Relaxed structures: GeSi4

One point defect at a time was put into GeSi4: Si vacancy; Ge vacancy. The perfect cell has 40 atoms. Its lattice was held, and the atoms relaxed.

GeSi4 (I41/a), relaxed in r2SCAN:
{"group": "I4_1/a", "origin": 2, "cell": {"a": 8.67, "c": 5.484}, "sites": [["Ge", "4b", 0, 0.25, 0.625], ["Si", "16f", 0.1013, 0.0484, 0.8794]]}

GeSi4 (I41/a), relaxed in PBEsol:
{"group": "I4_1/a", "origin": 2, "cell": {"a": 8.656, "c": 5.475}, "sites": [["Ge", "4b", 0, 0.25, 0.625], ["Si", "16f", 0.1014, 0.0484, 0.8797]]}

GeSi4 (I41/a), relaxed in r2SCAN+SOC:
{"group": "I4_1/a", "origin": 2, "cell": {"a": 8.67, "c": 5.484}, "sites": [["Ge", "4b", 0, 0.25, 0.625], ["Si", "16f", 0.1013, 0.0484, 0.8794]]}

A neutral Si vacancy in GeSi4 (I41/a), 40-atom cell, relaxed in r2SCAN:
39
Lattice="0 -8.6699 5.4838 -8.6699 0 5.4838 -8.6699 0 -5.4838" pbc="T T T"
Ge -8.691 -4.372 -1.353
Si -12.145 -2.597 -1.392
Si -6.9 -0.868 -1.345
Si -11.272 -0.857 -0.054
Ge -13.031 -4.336 0.036
Si -7.775 -2.605 -0.004
Si -2.605 -0.818 0.048
Si -9.617 -6.08 0.059
Si -6.005 -3.554 1.247
Si -7.798 -6.921 1.285
Si -9.551 -1.749 1.308
Si -0.876 -1.746 1.364
Si -11.291 -5.177 1.462
Si -14.746 -3.592 1.561
Ge -8.651 -8.653 2.731
Si -3.48 -6.914 2.716
Si -6.901 -5.219 2.669
Si -1.762 -3.467 2.71
Si -10.395 -3.403 2.729
Si -5.209 -1.796 2.708
Si -13.888 -1.705 2.709
Ge -8.698 -0.055 2.751
Si -12.175 -6.708 3.008
Si -15.529 -5.462 2.998
Si -1.782 -7.787 4.128
Si -5.215 -6.082 4.087
Ge -8.638 -4.333 4.106
Si -12.118 -2.515 4.082
Si -6.929 -0.946 4.129
Si -10.394 -7.747 4.159
Si -14.859 -7.615 5.165
Ge -12.915 -4.515 5.202
Si -6.061 -7.787 5.493
Si -9.482 -6.076 5.55
Si -7.761 -2.653 5.591
Ge -13.091 -8.561 6.694
Si -11.249 -5.204 6.831
Si -7.757 -6.956 6.901
Ge -4.341 -8.552 7.003

A neutral Si vacancy in GeSi4 (I41/a), 40-atom cell, relaxed in PBEsol:
39
Lattice="0 -8.6564 5.4752 -8.6564 0 5.4752 -8.6564 0 -5.4752" pbc="T T T"
Ge -8.674 -4.384 -1.356
Si -12.122 -2.598 -1.389
Si -6.891 -0.862 -1.341
Si -11.252 -0.849 -0.063
Ge -13.014 -4.33 0.046
Si -7.765 -2.606 -0.01
Si -9.614 -6.077 0.072
Si -2.61 -0.816 0.056
Si -5.99 -3.561 1.226
Si -7.765 -6.915 1.254
Si -9.539 -1.747 1.301
Si -0.873 -1.744 1.359
Si -11.291 -5.184 1.488
Si -14.725 -3.608 1.591
Ge -8.636 -8.628 2.717
Si -3.478 -6.902 2.703
Si -6.888 -5.214 2.654
Si -1.76 -3.47 2.695
Si -10.385 -3.395 2.728
Si -5.198 -1.805 2.693
Si -13.871 -1.691 2.691
Ge -8.679 -0.061 2.753
Si -12.223 -6.667 3.076
Si -15.437 -5.499 3.07
Si -1.784 -7.778 4.12
Si -10.38 -7.715 4.149
Si -5.208 -6.072 4.081
Ge -8.619 -4.32 4.099
Si -12.113 -2.507 4.076
Si -6.901 -0.943 4.129
Si -14.807 -7.541 5.074
Ge -12.929 -4.556 5.128
Si -6.05 -7.774 5.492
Si -9.456 -6.06 5.555
Si -7.733 -2.651 5.597
Ge -13.084 -8.531 6.656
Si -11.252 -5.192 6.799
Si -7.727 -6.934 6.916
Ge -4.331 -8.524 7.015

A neutral Si vacancy in GeSi4 (I41/a), 40-atom cell, relaxed in r2SCAN+SOC:
39
Lattice="0 -8.6697 5.4837 -8.6697 0 5.4837 -8.6697 0 -5.4837" pbc="T T T"
Ge -8.691 -4.371 -1.353
Si -12.144 -2.597 -1.392
Si -6.9 -0.867 -1.345
Si -11.272 -0.857 -0.054
Ge -13.03 -4.336 0.036
Si -7.774 -2.605 -0.004
Si -2.605 -0.818 0.048
Si -9.616 -6.08 0.059
Si -6.005 -3.555 1.246
Si -7.799 -6.922 1.286
Si -9.55 -1.748 1.309
Si -0.876 -1.746 1.364
Si -11.291 -5.178 1.462
Si -14.746 -3.59 1.558
Ge -8.653 -8.653 2.732
Si -3.48 -6.913 2.717
Si -6.9 -5.219 2.669
Si -1.762 -3.467 2.709
Si -10.395 -3.403 2.728
Si -5.208 -1.797 2.707
Si -13.888 -1.704 2.709
Ge -8.697 -0.054 2.751
Si -12.178 -6.707 3.01
Si -15.528 -5.457 2.995
Si -1.781 -7.786 4.128
Si -5.214 -6.081 4.087
Ge -8.638 -4.334 4.105
Si -12.118 -2.514 4.082
Si -6.929 -0.947 4.128
Si -10.395 -7.746 4.159
Si -14.858 -7.624 5.171
Ge -12.914 -4.514 5.2
Si -6.061 -7.787 5.493
Si -9.482 -6.077 5.55
Si -7.762 -2.653 5.589
Ge -13.089 -8.562 6.696
Si -11.249 -5.204 6.831
Si -7.757 -6.955 6.901
Ge -4.34 -8.552 7.002

A neutral Ge vacancy in GeSi4 (I41/a), 40-atom cell, relaxed in r2SCAN:
{"group": "I-4", "cell": {"a": 12.261, "c": 10.968}, "sites": [["Ge", "2b", 0, 0, 0.5], ["Ge", "2c", 0, 0.5, 0.25], ["Ge", "2d", 0, 0.5, 0.75], ["Ge", "8g", 0.2472, 0.2473, 0.3717], ["Si", "8g", 0.0476, 0.8567, 0.8912], ["Si", "8g", 0.0492, 0.3455, 0.6265], ["Si", "8g", 0.0494, 0.3494, 0.1212], ["Si", "8g", 0.0501, 0.8498, 0.3698], ["Si", "8g", 0.0962, 0.1969, 0.7557], ["Si", "8g", 0.0964, 0.1952, 0.2395], ["Si", "8g", 0.0979, 0.7014, 0.4976], ["Si", "8g", 0.101, 0.6992, 0.9981]]}

A neutral Ge vacancy in GeSi4 (I41/a), 40-atom cell, relaxed in PBEsol:
{"group": "I-4", "cell": {"a": 12.242, "c": 10.95}, "sites": [["Ge", "2b", 0, 0, 0.5], ["Ge", "2c", 0, 0.5, 0.25], ["Ge", "2d", 0, 0.5, 0.75], ["Ge", "8g", 0.2457, 0.7535, 0.6302], ["Si", "8g", 0.0451, 0.8652, 0.9026], ["Si", "8g", 0.0486, 0.3492, 0.1202], ["Si", "8g", 0.0499, 0.3443, 0.6277], ["Si", "8g", 0.05, 0.8501, 0.3682], ["Si", "8g", 0.094, 0.1955, 0.7594], ["Si", "8g", 0.0959, 0.1927, 0.2356], ["Si", "8g", 0.0971, 0.7016, 0.4972], ["Si", "8g", 0.1025, 0.7004, 0.9977]]}

A neutral Ge vacancy in GeSi4 (I41/a), 40-atom cell, relaxed in r2SCAN+SOC:
{"group": "I-4", "cell": {"a": 12.261, "c": 10.967}, "sites": [["Ge", "2b", 0, 0, 0.5], ["Ge", "2c", 0, 0.5, 0.25], ["Ge", "2d", 0, 0.5, 0.75], ["Ge", "8g", 0.2472, 0.2473, 0.3717], ["Si", "8g", 0.0476, 0.8567, 0.8912], ["Si", "8g", 0.0492, 0.3455, 0.6265], ["Si", "8g", 0.0494, 0.3494, 0.1212], ["Si", "8g", 0.0501, 0.8498, 0.3699], ["Si", "8g", 0.0962, 0.1969, 0.7557], ["Si", "8g", 0.0964, 0.1952, 0.2396], ["Si", "8g", 0.0979, 0.7014, 0.4976], ["Si", "8g", 0.101, 0.6992, 0.9981]]}
